Triclinic Ir3RhP8 from first principles

This crystal was derived from RhP2 (P21/c) by replacing 75% of the Rh by Ir in an ordered pattern.

How was it computed?
VASP relaxed the cell in HSE06, with PBE PAW potentials (P, Rh_pv, Ir), a 450 eV cutoff, Gaussian smearing of 0.02 eV, 25% exact exchange screened at 0.2 1/Å, and energies, forces and stresses corrected to twice the k-points along each axis by r2SCAN's change. That geometry also served for G0W0@r2SCAN (VASP).

Computing times, on virtual CPUs of a shared Intel Xeon server
Method | k-points | One run
HSE06 (VASP) | 2×2×2 | 7.5 min on 4 CPUs
r2SCAN (VASP) | 5×5×5 | 5.1 min on 2 CPUs
v2-sregTM (VASP) | 5×5×5 | 4.5 min on 1 CPU
LC-ωPBE (VASP) | 3×3×3 | 5.8 min on 16 CPUs
G0W0@r2SCAN (VASP) | 3×3×3 | 36 min on 16 CPUs
evGW0@r2SCAN (VASP) | 2×2×2 | 10 min on 16 CPUs
One run is the wall time to compute the 12-atom cell from scratch, at fixed geometry with those k-points, plus any analysis of its bands, orbitals and charges, which differs between methods. Semilocal runs correct the energies, forces and stresses of HSE06 (VASP) for a coarse k-mesh, and a single run's time leaves them out.

The G0W0@r2SCAN k-mesh misses a band edge, which was reached by a step of 0.48 eV along the r2SCAN bands. Spin-orbit coupling is left out of the properties listed below, though the crystal holds Ir. The formation energy's elemental references include orthorhombic P. Optical values are for the mean permittivity over polarisations, from direct transitions, broadened by 0.1 eV or more, and lack excitons, local fields and phonons. They have a k-mesh of their own, which can leave them a few per cent off. For G0W0@r2SCAN they come from the transitions of r2SCAN, all moved by the difference between the direct gaps, which can jump by a few tenths of an eV where that gap changes its k-point or its bands. For HSE06 they come from its own bands, often on a coarser mesh. The onset of absorption is not the band gap. In tests on known crystals, it was typically 23% too low in PBEsol and 8% too low in r2SCAN, but 9% too high with the hybrid HSE06. The HSE06 k-mesh is coarse, which can put its gap about 0.1 eV off.

Where are the atoms?
The crystal is triclinic (P1). Its primitive cell in extended XYZ format, in Å:
12
Lattice="5.7283 -0.0001 0.0285 -0.0001 5.7815 0.0007 -2.1875 0.0006 5.4076" pbc="T T T"
P -0.805 0.717 4.393
P 4.36 5.069 1.052
P 3.271 3.598 3.749
P 0.257 2.183 1.683
P 1.654 3.577 0.702
P 1.869 2.202 4.72
P 2.962 0.685 2.026
P 0.589 5.095 3.42
Ir 0.85 0.009 1.135
Ir 2.702 5.777 4.308
Ir 3.774 2.894 1.597
Rh -0.239 2.886 3.833

What is known of its stability?
At 0 K, the machine-learned potential SevenNet-l3i5 finds no imaginary vibration at the zone centre.

What does the calculation predict?
Band gap (eV): HSE06 gives 1.15, G0W0@r2SCAN gives 1.22
Formation energy (eV/atom): HSE06 gives −0.905
Volume per atom (Å³): HSE06 gives 14.95
Onset of strong absorption (10 per μm), in eV: HSE06 gives 2.32, G0W0@r2SCAN gives 2.19

In HSE06 the gap is indirect; the conduction edge is mainly Ir d and P p. The self-consistent evGW0@r2SCAN in the program VASP gives a band gap of 1.26 eV. LC-ωPBE typically makes a semiconductor's gap 4.5 eV too wide. The hybrid LC-ωPBE in the program VASP disagrees on the band gap, giving 5.61 eV. r2SCAN in the program VASP disagrees on the band gap, giving 0.61 eV.